Monoclinic CrAlSe3 from first principles

The starting structure is a calculated one from the Alexandria database (agm005899422).

How was it computed?
The geometry is from r2SCAN+rVV10 (our DFT code, 500 eV cutoff) under symmetry constraints. Single-point runs followed with the hybrid HSE06 (our DFT code). Values from rVV10 (our DFT code) follow a separate relaxation.

Computing times, on virtual CPUs of a shared AMD EPYC server
Method | k-points | One run
r2SCAN+rVV10 (our DFT code) | 4×7×3 | 62 s on 2 CPUs
r2SCAN+rVV10 (VASP) | 4×7×3 | not given
rVV10 (our DFT code) | 4×7×3 | 76 s on 1 CPU
revTPSS (VASP) | 4×7×3 | not given
TASK (VASP) | 4×7×3 | not given
HISS (our DFT code) | 3×4×2 | 1.9 min on 2 CPUs
HSE06 (our DFT code) | 3×4×2 | 3 min on 2 CPUs
PBEsol+DMFT (w2dynamics) | 10×6×4 | not given
One run is the wall time to compute the 10-atom cell from scratch, at fixed geometry with those k-points, plus any analysis of its bands, orbitals and charges, which differs between methods. Semilocal runs correct the energies, forces and stresses of HISS (our DFT code) and HSE06 (our DFT code) for a coarse k-mesh, and a single run's time leaves them out. DMFT's k-points and times are for primitive cells, which can have fewer atoms, and one run covers its bands and all the iterations of its loop.

The HSE06 k-mesh is coarse, which can put its gap about 0.05 eV off. Bulk CrAlSe3 was computed with parallel spins. At its relaxed geometry under rVV10, the lower of two antiparallel starts ends within 15 meV per magnetic atom, so the true order is left open. A review of the runs doubts the band gap from LDA (SIESTA), as the k-points may have missed a band edge, or a crossing of bands.

Where are the atoms?
Monoclinic, P21/m (No. 11), with a = 6.252 Å, b = 3.727 Å, c = 10.151 Å, β = 96.9°
Al 2e (0.014, 3/4, 0.2468)
Cr 2e (0.466, 1/4, 0.3365)
Se 2e (0.266, 3/4, 0.4489), 2e (0.362, 1/4, 0.7819), 2e (0.164, 1/4, 0.1427)

What is known of its stability?
At 0 K, rVV10 finds no imaginary vibration at the zone centre.

What does the calculation predict?
Property | r2SCAN+rVV10 | HSE06 | rVV10
Band gap (eV) | 1.15 | 1.62 | 0.88
Formation energy (eV/atom) | −0.875 | n/a | −0.610
Spin moment per atom (μB) | 0.60 | 0.60 | 0.60
Volume per atom (Å³) | 23.48 | n/a | 24.09
Bulk modulus (GPa) | n/a | n/a | 30
Harmonic-mean electron mass (m_e) | n/a | n/a | 1.434

In r2SCAN+rVV10 the valence edge is mainly Se p; the conduction edge is mainly Cr d. In VASP, r2SCAN+rVV10 gives a band gap of 1.05 eV. TASK in the program VASP disagrees on the harmonic-mean electron mass, giving 1.019 m_e. Local-orbital LDA in the program SIESTA disagrees on the harmonic-mean electron mass, giving 1.075 m_e. Dynamical mean-field theory (PBEsol+DMFT in w2dynamics; U = 4.5 eV and J = 0.7 eV on Cr d; a static U of 3 eV on Se p) describes the paramagnet at 600 K. Such results depend on U and J, and a gap is typically 0.6 eV off. The paramagnet is an insulator, whose states are 37% Cr d just below the gap and 51% just above. It has a gap of about 1.1 eV and unscreened d moments of up to 3.2 μB.